Relaxed structures: SiC

Biaxial strain was applied to SiC in the (10-10) plane. Positive strain is tensile. The atoms and the rest of the lattice relaxed, so that the only stress is the imposed one.

SiC (P63mc), -1% biaxial strain in the (10-10) plane, relaxed in r2SCAN (VASP):
{"group": "Cmc2_1", "cell": {"a": 3.046, "b": 5.346, "c": 9.973}, "sites": [["C", "4a", 0, 0, 0.3124], ["C", "4a", 0, 0.3312, 0.5618], ["Si", "4a", 0, 0.0009, 0.0002], ["Si", "4a", 0, 0.3322, 0.7501]]}

SiC (P63mc), -0.5% biaxial strain in the (10-10) plane, relaxed in r2SCAN (VASP):
{"group": "Cmc2_1", "cell": {"a": 3.061, "b": 5.337, "c": 10.024}, "sites": [["C", "4a", 0, 0, 0.3125], ["C", "4a", 0, 0.3323, 0.5618], ["Si", "4a", 0, 0.0005, 0.0001], ["Si", "4a", 0, 0.3328, 0.75]]}

SiC (P63mc), +0.5% biaxial strain in the (10-10) plane, relaxed in r2SCAN (VASP):
{"group": "Cmc2_1", "cell": {"a": 3.092, "b": 5.321, "c": 10.124}, "sites": [["C", "4a", 0, 0, 0.1873], ["C", "4a", 0, 0.3343, 0.938], ["Si", "4a", 0, 0.0004, 0.0001], ["Si", "4a", 0, 0.3339, 0.7501]]}

SiC (P63mc), +1% biaxial strain in the (10-10) plane, relaxed in r2SCAN (VASP):
{"group": "Cmc2_1", "cell": {"a": 3.108, "b": 5.314, "c": 10.175}, "sites": [["C", "4a", 0, 0, 0.1873], ["C", "4a", 0, 0.3353, 0.9379], ["Si", "4a", 0, 0.0009, 0.0001], ["Si", "4a", 0, 0.3344, 0.7501]]}

SiC (P63mc), +1% biaxial strain in the (10-10) plane, other dimensions held, relaxed in r2SCAN (VASP):
{"group": "Cmc2_1", "cell": {"a": 3.108, "b": 5.329, "c": 10.175}, "sites": [["C", "4a", 0, 0, 0.1873], ["C", "4a", 0, 0.3348, 0.938], ["Si", "4a", 0, 0.0007, 0.0001], ["Si", "4a", 0, 0.3341, 0.7501]]}
